Computed properties of Nb4N4S3O (P1)

Nb4N4S3O was modelled from NbNO (P21/c) by replacing 75% of the O by S in an ordered pattern.

How was it computed?
The geometry is from r2SCAN (our DFT code, 500 eV cutoff). Values from the hybrid HSE06 (our DFT code), PBEsol (Quantum ESPRESSO) and the machine-learned potential MACE-MPA-0 follow a separate relaxation.

Computing times, on virtual CPUs of a shared AMD EPYC server
Method | k-points | One run
r2SCAN (our DFT code) | 6×6×6 | 3 min on 1 CPU
PBEsol (Quantum ESPRESSO) | 6×6×6 | not given
r2SCAN+D3(BJ)-ATM (our DFT code) | 6×6×6 | 96 s on 1 CPU
HSE06 (our DFT code) | 6×6×6 | 2.4 min on 6 CPUs
HSE06 (VASP) | 4×3×3 | not given
MACE-MPA-0 | n/a | under 1 s on 1 CPU
One run is the wall time to compute the 12-atom cell from scratch, at fixed geometry with those k-points, plus any analysis of its bands, orbitals and charges, which differs between methods.

The formation energy's elemental references include the S8 molecule.

Where are the atoms?
The crystal is triclinic (P1). Its primitive cell in POSCAR format:
Nb4N4S3O
1.0
1.0857 -5.9005 0.129
-0.0594 -0.1329 5.2179
-5.3911 0.1956 0.0602
N S O Nb
4 3 1 4
Direct
0.0682 0.7556 0.516
0.9619 0.2567 0.5004
0.9254 0.2546 0.9901
0.0638 0.7504 0.0153
0.4532 0.2503 0.5881
0.5638 0.7482 0.3947
0.5585 0.7434 0.9066
0.3529 0.2321 0.068
0.1647 0.0446 0.2804
0.8507 0.9728 0.7096
0.8721 0.5472 0.2219
0.1646 0.444 0.8088

What is known of its stability?
At 0 K, MACE-MPA-0 finds no imaginary vibration in a supercell of 24 atoms.

What does the calculation predict?
Property | Method and value
Formation energy (eV/atom) | r2SCAN gives −1.120, HSE06 gives −0.983, PBEsol gives −1.087, MACE-MPA-0 gives −0.920
Volume per atom (Å³) | r2SCAN gives 13.73, HSE06 gives 13.53, PBEsol gives 13.32, MACE-MPA-0 gives 14.34
Bulk modulus (GPa) | MACE-MPA-0 gives 102

It has no band gap in r2SCAN. It has none in HSE06 either.